Relaxed structures: SrPbTi2O6

The Sr and Pb atoms of SrPbTi2O6 were arranged in different patterns on the sites that they share. All patterns used one cell of 20 atoms with 4 of these sites, and the atoms and the lattice relaxed.

SrPbTi2O6 (P4mm), P4mm order with 67% unlike pairs, relaxed in PBEsol (Quantum ESPRESSO):
{"group": "P4mm", "cell": {"a": 5.504, "c": 3.993}, "sites": [["O", "2c", 0, 0.5, 0.0194], ["O", "4d", 0.2529, 0.2529, 0.5134], ["Pb", "1a", 0, 0, 0.1005], ["Sr", "1b", 0.5, 0.5, 0.0606], ["Ti", "2c", 0, 0.5, 0.5634]]}

SrPbTi2O6 (P4mm), P4mm order with 33% unlike pairs, relaxed in PBEsol (Quantum ESPRESSO):
{"group": "P4mm", "cell": {"a": 3.895, "c": 7.92}, "sites": [["O", "1b", 0.5, 0.5, 0.4872], ["O", "1b", 0.5, 0.5, 0.9882], ["O", "2c", 0, 0.5, 0.2352], ["O", "2c", 0, 0.5, 0.7451], ["Pb", "1a", 0, 0, 0.4657], ["Sr", "1a", 0, 0, 0.9673], ["Ti", "1b", 0.5, 0.5, 0.219], ["Ti", "1b", 0.5, 0.5, 0.7218]]}
